Relaxed structures: Ga5P2As3

In Ga5P2As3, every Ga atom was replaced by Al or In. Each began in the structure of Ga5P2As3, and the atoms and the lattice relaxed within its symmetry.

Al5P2As3 (Cm), relaxed in PBEsol (VASP):
{"group": "Cm", "cell": {"a": 13.118, "b": 3.958, "c": 9.692, "beta": 119.51}, "sites": [["Al", "2a", 0.1002, 0.5, 0.4062], ["Al", "2a", 0.2009, 0, 0.7929], ["Al", "2a", 0.2977, 0.5, 0.1995], ["Al", "2a", 0.4069, 0, 0.6088], ["Al", "2a", 0.4941, 0.5, 0.9927], ["As", "2a", 0.1966, 0, 0.0436], ["As", "2a", 0.3027, 0.5, 0.4557], ["As", "2a", 0.4996, 0.5, 0.2497], ["P", "2a", 0.1023, 0.5, 0.6523], ["P", "2a", 0.399, 0, 0.8487]]}

Al5P2As3 (Cm), held on the lattice of Ga5P2As3, relaxed in PBEsol (VASP):
{"group": "Cm", "cell": {"a": 13.055, "b": 3.939, "c": 9.647, "beta": 119.5}, "sites": [["Al", "2a", 0.1002, 0.5, 0.4062], ["Al", "2a", 0.2009, 0, 0.7929], ["Al", "2a", 0.2977, 0.5, 0.1995], ["Al", "2a", 0.407, 0, 0.6088], ["Al", "2a", 0.4941, 0.5, 0.9927], ["As", "2a", 0.1966, 0, 0.0435], ["As", "2a", 0.3027, 0.5, 0.4557], ["As", "2a", 0.4996, 0.5, 0.2496], ["P", "2a", 0.1023, 0.5, 0.6523], ["P", "2a", 0.399, 0, 0.8487]]}
